Nb16ZrV (C2/m)

Nb16ZrV was derived from Nb8V (I4/mmm) by replacing 50% of the V by Zr in an ordered pattern.

How was it computed?
Structure relaxed by r2SCAN in the program VASP. Relaxed separately: PBEsol (VASP) and the machine-learned potential SevenNet-l3i5.

Computing times, on virtual CPUs of a shared Intel Xeon server
Method | k-points | One run
r2SCAN (VASP) | 7×6×6 | 9.2 min on 16 CPUs
PBEsol (VASP) | 7×6×6 | 5.9 min on 16 CPUs
SevenNet-l3i5 | n/a | 1.3 s on 1 CPU
One run is the wall time to compute the 18-atom cell from scratch, at fixed geometry with those k-points, plus any analysis of its bands, orbitals and charges, which differs between methods.

The density of states is a broadened average over interpolated bands, and can be 20% or more from the value at the Fermi level itself. The k-mesh alone can make changes of about 3% in the density of states, so its trend here is hardly resolved.

What does the calculation predict?
Method | Formation energy (eV/atom) | Volume per atom (Å³) | Density of states within 0.4 eV of E_F (states/eV per atom)
r2SCAN | 0.037 | 17.97 | 1.42
PBEsol | 0.031 | 17.44 | 1.43
SevenNet-l3i5 | 0.043 | 18.38 | n/a

It has no band gap in r2SCAN, and the states at the Fermi level are mainly Nb d.

What is known of its stability?
At 0 K, SevenNet-l3i5 finds almost no stiffness against one strain. In r2SCAN it is unstable against its elements.

Where are the atoms?
The crystal is monoclinic (C2/m). Its primitive cell in POSCAR format:
Nb16ZrV
1.0
-6.6118 0.027 0.027
1.6245 -0.0069 6.988
1.6245 6.988 -0.0069
Zr V Nb
1 1 16
Direct
0 0 0
0.5 0 0
0.1742 0.0009 0.6641
0.6591 0.9993 0.666
0.8258 0.9991 0.3359
0.3409 0.0007 0.334
0.1742 0.6641 0.0009
0.6591 0.666 0.9993
0.3409 0.334 0.0007
0.8258 0.3359 0.9991
0 0.6668 0.3332
0.5 0.6679 0.3321
0 0.3332 0.6668
0.5 0.3321 0.6679
0.6664 0.3323 0.3323
0.1657 0.3329 0.3329
0.8343 0.6671 0.6671
0.3336 0.6677 0.6677